Relaxed structures: CuSc

Films of CuSc with (010) faces were cut to different thicknesses. Each has the bulk's composition, and bare surfaces. The in-plane lattice was held at the bulk's, and all atoms relaxed.

The (010) surface of CuSc (Cmcm), 4.9 Å film, relaxed in PBEsol (GPAW):
4
Lattice="3.2343 0 0 0 4.2797 0 0 0 15.8247" pbc="T T F"
Sc 2.426 1.07 6.608
Cu 0.809 3.21 7.143
Cu 0.809 1.07 8.681
Sc 2.426 3.21 9.217

The (010) surface of CuSc (Cmcm), 9.9 Å film, relaxed in PBEsol (GPAW):
8
Lattice="3.2343 0 0 0 4.2797 0 0 0 20.7626" pbc="T T F"
Sc 2.426 1.07 6.589
Cu 0.809 3.21 7.157
Cu 0.809 1.07 8.666
Sc 2.426 3.21 9.322
Sc 0.809 1.07 11.44
Cu 2.426 3.21 12.097
Cu 2.426 1.07 13.606
Sc 0.809 3.21 14.173

The (010) surface of CuSc (Cmcm), 14.8 Å film, relaxed in PBEsol (GPAW):
12
Lattice="3.2343 0 0 0 4.2797 0 0 0 25.7005" pbc="T T F"
Sc 2.426 1.07 6.591
Cu 0.809 3.21 7.161
Cu 0.809 1.07 8.664
Sc 2.426 3.21 9.316
Sc 0.809 1.07 11.437
Cu 2.426 3.21 12.101
Cu 2.426 1.07 13.6
Sc 0.809 3.21 14.264
Sc 2.426 1.07 16.384
Cu 0.809 3.21 17.037
Cu 0.809 1.07 18.54
Sc 2.426 3.21 19.109

The (010) surface of CuSc (Cmcm), 19.8 Å film, relaxed in PBEsol (GPAW):
16
Lattice="3.2343 0 0 0 4.2797 0 0 0 30.6384" pbc="T T F"
Sc 2.426 1.07 6.588
Cu 0.809 3.21 7.159
Cu 0.809 1.07 8.663
Sc 2.426 3.21 9.318
Sc 0.809 1.07 11.436
Cu 2.426 3.21 12.102
Cu 2.426 1.07 13.596
Sc 0.809 3.21 14.259
Sc 2.426 1.07 16.38
Cu 0.809 3.21 17.043
Cu 0.809 1.07 18.537
Sc 2.426 3.21 19.203
Sc 0.809 1.07 21.321
Cu 2.426 3.21 21.976
Cu 2.426 1.07 23.479
Sc 0.809 3.21 24.05
